Computed properties of Y3Ni2MnAl3 (P-62m)

This crystal was modelled from Y3Ni2CuAl3 (P-62m) by replacing Cu by Mn.

Method
We optimised the atoms and lattice with plane-wave r2SCAN in VASP, keeping the symmetry. For comparison we relaxed it with PBEsol (VASP) and the machine-learned potential SevenNet-0.

Computing times, on virtual CPUs of a shared AMD EPYC server
Method | k-points | One run
r2SCAN (VASP) | 5×5×8 | 4.9 min on 12 CPUs
PBEsol (VASP) | 5×5×8 | 2.9 min on 4 CPUs
SevenNet-0 | n/a | under 1 s on 1 CPU
One run is the wall time to compute the 9-atom cell from scratch, at fixed geometry with those k-points, plus any analysis of its bands, orbitals and charges, which differs between methods.

r2SCAN tends to overstate a metal's moments. The formation energy's elemental references include antiferromagnetic fcc Mn. The density of states is a broadened average over interpolated bands, and can be 20% or more from the value at the Fermi level itself. The spins were started parallel, and another order may lie lower.

Structure
data_Y3Ni2MnAl3
_symmetry_space_group_name_H-M 'P-62m'
_symmetry_Int_Tables_number 189
_cell_length_a 6.983
_cell_length_b 6.983
_cell_length_c 4
_cell_angle_alpha 90
_cell_angle_beta 90
_cell_angle_gamma 120
loop_
_atom_site_label
_atom_site_fract_x
_atom_site_fract_y
_atom_site_fract_z
Al1 0 0.2451 0.5
Ni1 0.3333 0.6667 0.5
Mn1 0 0 0
Y1 0 0.5778 0

Properties
Property | r2SCAN | PBEsol | SevenNet-0
Formation energy (eV/atom) | −0.483 | −0.445 | −0.484
Spin moment per atom (μB) | 0.40 | 0.33 | n/a
Volume per atom (Å³) | 18.77 | 18.03 | 18.37
Bulk modulus (GPa) | n/a | n/a | 77
Density of states at E_F (states/eV per atom) | 0.65 | 0.74 | n/a

It has no band gap in r2SCAN. OFR2 in the program VASP has no result, as it failed a test of convergence.

Stability
At 0 K, SevenNet-0 finds no imaginary vibration in a supercell of 72 atoms.